Relaxed structures: Zr2InN

Films of Zr2InN with (001) faces were cut to different thicknesses. Each has the bulk's composition, and bare surfaces. Indices refer to the conventional cell of the ordered crystal (Cmcm). The in-plane lattice was held at the bulk's, and all atoms relaxed.

Zr2InN (Cmcm), relaxed in PBEsol:
{"group": "Cmcm", "cell": {"a": 3.233, "b": 18.038, "c": 4.604}, "sites": [["In", "4c", 0, 0.4536, 0.75], ["N", "4c", 0, 0.2975, 0.25], ["Zr", "4c", 0, 0.1163, 0.75], ["Zr", "4c", 0, 0.2875, 0.75]]}

The (001) surface of Zr2InN (Cmcm), 4.6 Å film, relaxed in r2SCAN:
8
Lattice="9.252 0.001 0 -0.5757 3.2118 0 0 0 15.3022" pbc="T T F"
In 0.371 1.724 6.297
N 5.444 0.976 6.43
Zr 3.646 2.311 6.556
Zr 6.602 2.841 6.699
Zr 2.074 0.372 8.604
Zr 5.03 0.902 8.746
N 3.232 2.237 8.872
In 8.306 1.489 9.005

The (001) surface of Zr2InN (Cmcm), 4.6 Å film, relaxed in PBEsol:
8
Lattice="9.1627 0.0001 0 -0.5705 3.1825 0 0 0 15.3022" pbc="T T F"
In 0.371 1.709 6.306
N 5.375 0.964 6.449
Zr 3.601 2.288 6.561
Zr 6.538 2.814 6.703
Zr 2.054 0.368 8.599
Zr 4.991 0.895 8.741
N 3.217 2.219 8.853
In 8.221 1.474 8.996

The (001) surface of Zr2InN (Cmcm), 6.9 Å film, relaxed in r2SCAN:
12
Lattice="9.252 0.001 0 -0.5757 3.2118 0 0 0 17.6044" pbc="T T F"
In 0.465 1.741 6.259
N 5.311 0.952 6.401
Zr 3.57 2.297 6.623
Zr 6.545 2.831 6.635
Zr 2.046 0.367 8.802
Zr 5.239 0.939 8.802
In 8.301 1.488 8.802
N 3.327 2.254 8.802
Zr 3.57 2.297 10.982
Zr 6.545 2.831 10.969
N 5.311 0.952 11.204
In 0.465 1.741 11.345

The (001) surface of Zr2InN (Cmcm), 6.9 Å film, relaxed in PBEsol:
12
Lattice="9.1627 0.0001 0 -0.5705 3.1825 0 0 0 17.6044" pbc="T T F"
In 0.45 1.723 6.284
N 5.284 0.947 6.419
Zr 3.542 2.277 6.64
Zr 6.493 2.806 6.637
Zr 2.01 0.36 8.802
Zr 5.171 0.927 8.802
In 8.201 1.47 8.802
N 3.285 2.231 8.802
Zr 3.542 2.277 10.964
Zr 6.493 2.806 10.968
N 5.284 0.947 11.185
In 0.45 1.723 11.32

The (001) surface of Zr2InN (Cmcm), 9.2 Å film, relaxed in r2SCAN:
16
Lattice="9.252 0.001 0 -0.5757 3.2118 0 0 0 19.9066" pbc="T T F"
In 0.359 1.722 6.25
N 5.279 0.946 6.395
Zr 3.535 2.291 6.597
Zr 6.508 2.824 6.621
Zr 2.057 0.369 8.722
Zr 5.183 0.929 8.844
In 8.189 1.468 8.804
N 3.298 2.249 8.78
N 5.379 0.964 11.126
In 0.488 1.745 11.102
Zr 3.494 2.284 11.063
Zr 6.62 2.844 11.185
Zr 2.168 0.389 13.285
Zr 5.141 0.922 13.31
N 3.397 2.267 13.512
In 8.317 1.491 13.657

The (001) surface of Zr2InN (Cmcm), 9.2 Å film, relaxed in PBEsol:
16
Lattice="9.1627 0.0001 0 -0.5705 3.1825 0 0 0 19.9066" pbc="T T F"
In 0.384 1.711 6.287
N 5.266 0.944 6.426
Zr 3.527 2.275 6.618
Zr 6.475 2.803 6.635
Zr 2.039 0.366 8.747
Zr 5.133 0.92 8.847
In 8.109 1.454 8.811
N 3.276 2.23 8.786
N 5.316 0.953 11.121
In 0.483 1.729 11.096
Zr 3.459 2.262 11.059
Zr 6.553 2.817 11.16
Zr 2.117 0.38 13.271
Zr 5.065 0.908 13.288
N 3.326 2.239 13.481
In 8.208 1.471 13.62
